Relaxed structures: Pb2ZrTiO6

In Pb2ZrTiO6, every Zr atom was replaced by Sn or Hf. Each began in the structure of Pb2ZrTiO6, and the atoms and the lattice relaxed within its symmetry.

Pb2HfTiO6 (Amm2), unstable to distortion according to a learned potential, relaxed in PBEsol (VASP):
{"group": "Amm2", "cell": {"a": 4.018, "b": 7.986, "c": 8.247}, "sites": [["Hf", "2b", 0.5, 0, 0.9753], ["O", "2a", 0, 0, 0.0075], ["O", "2a", 0, 0, 0.4978], ["O", "2b", 0.5, 0, 0.2457], ["O", "2b", 0.5, 0, 0.7351], ["O", "4e", 0.5, 0.2417, 0.5007], ["Pb", "4d", 0, 0.2326, 0.6921], ["Ti", "2b", 0.5, 0, 0.4628]]}
